Crystal record: Ti2W4CN5 (P3m1)

The starting structure is that of WN (P-6m2), with 1/6 of the N replaced by C and 1/3 of the W replaced by Ti in one ordered arrangement.

How was it computed?
The geometry is from r2SCAN (our DFT code, 500 eV cutoff) under symmetry constraints. Values from the hybrid HSE06 (our DFT code) and PBEsol (our DFT code) follow a separate relaxation.

Computing times, on virtual CPUs of a shared Intel Xeon server
Method | k-points | One run
r2SCAN (our DFT code) | 13×13×2 | 82 s on 1 CPU
r2SCAN (VASP) | 13×13×2 | not given
PBEsol (our DFT code) | 13×13×2 | 72 s on 1 CPU
TM (VASP) | 13×13×2 | not given
LAK (VASP) | 13×13×2 | not given
HSE06 (our DFT code) | 12×12×2 | 1.7 min on 6 CPUs
PBEsol+DMFT (w2dynamics) | 16×16×2 | not given
One run is the wall time to compute the 12-atom cell from scratch, at fixed geometry with those k-points, plus any analysis of its bands, orbitals and charges, which differs between methods. DMFT's k-points and times are for primitive cells, which can have fewer atoms, and one run covers its bands and all the iterations of its loop.

The formation energy's elemental references include diamond-cubic C. HSE06 tends to make a metal's bands too wide and its moments too large, so a GGA is often nearer to measurement. The density of states is a broadened average over interpolated bands, and can be 20% or more from the value at the Fermi level itself.

Where are the atoms?
The crystal is trigonal (P3m1). Its primitive cell in fractional coordinates:
a, b, c = 2.878, 2.878, 16.879 Å; α, β, γ = 90°, 90°, 120°
C 0 0 0.3366
N 0 0 0.0003
N 0 0 0.1638
N 0 0 0.4992
N 0 0 0.6679
N 0 0 0.8326
Ti 0.3333 0.6667 0.2524
Ti 0.3333 0.6667 0.5818
W 0.3333 0.6667 0.0849
W 0.3333 0.6667 0.4166
W 0.3333 0.6667 0.7476
W 0.3333 0.6667 0.9163

What does the calculation predict?
Property | Method and value
Formation energy (eV/atom) | r2SCAN gives −0.698, HSE06 gives −0.595, PBEsol gives −0.754
Volume per atom (Å³) | r2SCAN gives 10.09, HSE06 gives 9.95, PBEsol gives 9.94
Density of states within 0.4 eV of E_F (states/eV per atom) | r2SCAN gives 0.41, HSE06 gives 0.31, PBEsol gives 0.43

It has no band gap in r2SCAN, and the states at the Fermi level are mainly W d and Ti d. It has none in HSE06 either. Dynamical mean-field theory (PBEsol+DMFT in w2dynamics; U = 4.6 eV and J = 0.57 eV on Ti d; a static U of 6 eV on N p) describes the paramagnet at 600 K. Such results depend on U and J, and some true Mott insulators stay metals. The paramagnet is a Fermi liquid. It has a mass enhancement of 1.1 and no large unscreened d moment.

What is known of its stability?
At 0 K, the machine-learned potential PET-OMat-S finds no imaginary vibration in a supercell of 48 atoms.